Relaxed structures: Sn3Si4

In Sn3Si4, every Sn atom was replaced by Ge or Pb. Each began in the structure of Sn3Si4, and the atoms and the lattice relaxed within its symmetry.

Sn3Si4 (R-3m), relaxed in PBEsol:
{"group": "R-3m", "cell": {"a": 4.183, "c": 71.782}, "sites": [["Si", "6c", 0, 0, 0.0534], ["Si", "6c", 0, 0, 0.0859], ["Si", "6c", 0, 0, 0.1988], ["Si", "6c", 0, 0, 0.3379], ["Sn", "6c", 0, 0, 0.2349], ["Sn", "6c", 0, 0, 0.3742], ["Sn", "6c", 0, 0, 0.4803]]}

Ge3Si4 (R-3m), relaxed in r2SCAN:
{"group": "R-3m", "cell": {"a": 3.912, "c": 67.026}, "sites": [["Ge", "6c", 0, 0, 0.2327], ["Ge", "6c", 0, 0, 0.3749], ["Ge", "6c", 0, 0, 0.4817], ["Si", "6c", 0, 0, 0.0536], ["Si", "6c", 0, 0, 0.0886], ["Si", "6c", 0, 0, 0.1969], ["Si", "6c", 0, 0, 0.339]]}

Ge3Si4 (R-3m), relaxed in PBEsol:
{"group": "R-3m", "cell": {"a": 3.908, "c": 66.945}, "sites": [["Ge", "6c", 0, 0, 0.2328], ["Ge", "6c", 0, 0, 0.3749], ["Ge", "6c", 0, 0, 0.4816], ["Si", "6c", 0, 0, 0.0535], ["Si", "6c", 0, 0, 0.0885], ["Si", "6c", 0, 0, 0.1969], ["Si", "6c", 0, 0, 0.3389]]}

Pb3Si4 (R-3m), relaxed in PBEsol:
{"group": "R-3m", "cell": {"a": 4.284, "c": 74.095}, "sites": [["Pb", "6c", 0, 0, 0.2356], ["Pb", "6c", 0, 0, 0.3738], ["Pb", "6c", 0, 0, 0.4799], ["Si", "6c", 0, 0, 0.0534], ["Si", "6c", 0, 0, 0.0848], ["Si", "6c", 0, 0, 0.1996], ["Si", "6c", 0, 0, 0.3376]]}

Pb3Si4 (R-3m), held on the lattice of Sn3Si4, relaxed in r2SCAN:
{"group": "R-3m", "cell": {"a": 4.197, "c": 72.032}, "sites": [["Pb", "6c", 0, 0, 0.2356], ["Pb", "6c", 0, 0, 0.3738], ["Pb", "6c", 0, 0, 0.4799], ["Si", "6c", 0, 0, 0.0532], ["Si", "6c", 0, 0, 0.085], ["Si", "6c", 0, 0, 0.1994], ["Si", "6c", 0, 0, 0.3374]]}

Pb3Si4 (R-3m), held on the lattice of Sn3Si4, relaxed in PBEsol:
{"group": "R-3m", "cell": {"a": 4.183, "c": 71.782}, "sites": [["Pb", "6c", 0, 0, 0.2356], ["Pb", "6c", 0, 0, 0.3735], ["Pb", "6c", 0, 0, 0.48], ["Si", "6c", 0, 0, 0.053], ["Si", "6c", 0, 0, 0.0848], ["Si", "6c", 0, 0, 0.1995], ["Si", "6c", 0, 0, 0.337]]}
